Relaxed structures: Ti2Mo6CN3

In Ti2Mo6CN3, one N atom in 9 (next to 6 Mo) was replaced by O or P. All runs used one cell of 36 atoms, in which the atoms and the lattice relaxed.

Ti2Mo6CN3 (C2), relaxed in r2SCAN:
{"group": "C2", "cell": {"a": 6.007, "b": 7.946, "c": 6.03, "beta": 90.01}, "sites": [["C", "2b", 0, 0, 0.5], ["Mo", "2a", 0, 0.2351, 0], ["Mo", "2a", 0, 0.7652, 0], ["Mo", "4c", 0.243, 0.0143, 0.7541], ["Mo", "4c", 0.243, 0.9855, 0.2461], ["N", "2a", 0, 0.5001, 0], ["N", "4c", 0.2499, 0.7499, 0.7485], ["Ti", "2b", 0, 0.2624, 0.5], ["Ti", "2b", 0, 0.7377, 0.5]]}

Ti2Mo6CN3 (C2), relaxed in PBEsol:
{"group": "C2", "cell": {"a": 5.96, "b": 7.936, "c": 5.983, "beta": 90.01}, "sites": [["C", "2b", 0, 0.9999, 0.5], ["Mo", "2a", 0, 0.2377, 0], ["Mo", "2a", 0, 0.7627, 0], ["Mo", "4c", 0.2436, 0.9888, 0.2463], ["Mo", "4c", 0.2437, 0.0111, 0.754], ["N", "2a", 0, 0.5001, 0], ["N", "4c", 0.25, 0.75, 0.7484], ["Ti", "2b", 0, 0.2607, 0.5], ["Ti", "2b", 0, 0.7391, 0.5]]}

O substituting for N (next to 6 Mo) in Ti2Mo6CN3 (C2), 1 in 9, relaxed in r2SCAN:
36
Lattice="3.0046 -3.9693 6.0399 3.0046 3.9693 6.0399 -6.0116 0 6.0411" pbc="T T T"
C 0 -0.013 3.02
N 1.5 -1.989 4.527
Mo -1.427 -0.146 4.528
Mo 1.468 0.115 4.567
Mo -0.004 -1.864 6.042
O -3.006 -0.002 6.041
N 3 0.001 6.044
Mo -0.003 1.866 6.04
Mo 1.536 -3.855 7.514
Mo 1.464 -0.124 7.523
Mo -1.429 0.148 7.55
N -1.521 -1.953 7.553
Mo -4.585 -0.146 7.554
N 1.504 1.98 7.553
Ti -0.002 -2.08 9.059
Ti -3.006 -1.879 9.063
Ti 3.004 -1.89 9.06
C -0.002 0.007 9.059
Ti -3.006 1.889 9.062
Ti 3.004 1.874 9.06
Ti -0.001 2.09 9.058
Mo -1.579 -3.821 10.572
N 1.485 -2.012 10.562
Mo -1.469 -0.095 10.598
Mo 4.545 -0.124 10.598
Mo 1.458 0.097 10.587
N -1.486 2.016 10.568
Mo -3.005 -2.103 12.081
Mo -0.002 -1.812 12.081
N 3.009 0.001 12.076
Mo -0.002 1.813 12.081
Mo -3.004 2.105 12.08
N -1.488 -2.012 13.599
Mo 1.465 -0.095 13.564
Mo -1.461 0.097 13.574
C -0.001 0.007 15.103

O substituting for N (next to 6 Mo) in Ti2Mo6CN3 (C2), 1 in 9, relaxed in PBEsol:
36
Lattice="2.9818 -3.9629 5.9917 2.9818 3.9629 5.9917 -5.9637 0 5.9918" pbc="T T T"
C 0 -0.013 2.996
N 1.489 -1.986 4.49
Mo -1.423 -0.122 4.491
Mo 1.461 0.09 4.527
Mo 2.982 -2.08 5.994
Mo -0.005 -1.877 5.993
O -2.982 -0.005 5.992
N 2.979 0.003 5.996
Mo -0.001 1.883 5.989
Mo 1.521 -3.873 7.456
N -1.506 -1.951 7.493
Mo -4.54 -0.122 7.493
Mo 1.456 -0.098 7.464
Mo -1.425 0.126 7.49
N 1.493 1.977 7.493
Ti -0.001 -2.067 8.985
Ti -2.983 -1.887 8.99
Ti 2.982 -1.9 8.988
C -0.001 0.006 8.986
Ti -2.981 1.896 8.99
Ti 2.982 1.881 8.988
Ti 0.001 2.076 8.986
Mo -1.557 -3.837 10.486
N 1.477 -2.008 10.476
Mo -1.457 -0.074 10.512
Mo 4.507 -0.098 10.512
Mo 1.451 0.075 10.503
N -1.476 2.012 10.482
Mo 0 -1.833 11.984
N 2.985 0.003 11.98
Mo 0 1.828 11.984
Mo -2.977 2.085 11.982
N -1.478 -2.008 13.491
Mo 1.457 -0.074 13.455
Mo -1.452 0.075 13.464
C 0 0.006 14.981

P substituting for N (next to 6 Mo) in Ti2Mo6CN3 (C2), 1 in 9, relaxed in r2SCAN:
36
Lattice="3.043 -4.0049 6.0653 3.043 4.0049 6.0653 -6.0943 0 6.0695" pbc="T T T"
C -0.001 0.001 3.033
N 1.517 -1.998 4.545
Mo -1.373 -0.087 4.513
Mo 1.5 0.123 4.585
N 3.034 -0.004 6.046
Mo 3.017 -2.121 6.065
Mo 0.028 -1.892 6.08
P -3.049 0.014 6.068
Mo 0.023 1.884 6.067
Mo 3.012 2.113 6.051
Mo 1.541 -3.882 7.547
Mo 1.5 -0.11 7.544
N -1.511 -2.045 7.606
Mo -4.725 -0.087 7.623
Mo -1.349 0.062 7.627
N 1.524 2.007 7.587
Ti 0.009 -2.1 9.121
Ti -3.059 -1.899 9.089
Ti 3.042 -1.898 9.099
C 0.053 0.003 9.127
Ti -3.063 1.905 9.08
Ti 3.042 1.89 9.099
Ti 0.005 2.106 9.113
N 1.535 -1.966 10.617
Mo -1.513 -0.126 10.618
Mo 1.517 0.127 10.62
N -1.544 1.96 10.596
Mo 4.583 -0.11 10.654
Mo -0.006 -1.688 12.133
Mo -0.006 1.713 12.133
N 3.049 -0.004 12.151
N -1.546 -1.966 13.649
Mo 1.502 -0.126 13.648
Mo -1.528 0.127 13.647
C -0.065 0.003 15.139
Mo 1.338 0.062 16.64

P substituting for N (next to 6 Mo) in Ti2Mo6CN3 (C2), 1 in 9, relaxed in PBEsol:
36
Lattice="3.0212 -3.9985 6.0191 3.0212 3.9985 6.0191 -6.049 0 6.0224" pbc="T T T"
C -0.001 0.001 3.01
N 1.505 -1.998 4.507
Mo -1.362 -0.067 4.478
Mo 1.492 0.088 4.547
Mo 2.998 -2.095 6.017
Mo 0.027 -1.909 6.035
P -3.026 0.019 6.021
N 3.011 -0.002 6.001
Mo 0.021 1.904 6.022
Mo 2.992 2.089 6.004
Mo 1.527 -3.911 7.492
N -1.501 -2.036 7.545
Mo 1.492 -0.082 7.489
N 1.514 2.001 7.533
Mo -4.689 -0.067 7.565
Mo -1.343 0.039 7.577
Ti -3.04 -1.908 9.013
Ti 3.02 -1.91 9.029
Ti -3.04 1.914 9.007
Ti 3.02 1.902 9.029
Ti 0.01 2.09 9.048
Ti 0.01 -2.085 9.055
C 0.056 0.003 9.065
N 1.522 -1.969 10.539
Mo -1.507 -0.097 10.534
Mo 1.515 0.102 10.54
N -1.529 1.963 10.517
Mo 4.548 -0.082 10.569
Mo -0.004 -1.695 12.04
Mo -0.004 1.727 12.04
N 3.029 -0.002 12.057
N -1.531 -1.969 13.542
Mo 1.498 -0.097 13.547
Mo -1.524 0.102 13.541
C -0.065 0.003 15.016
Mo 1.334 0.039 16.503
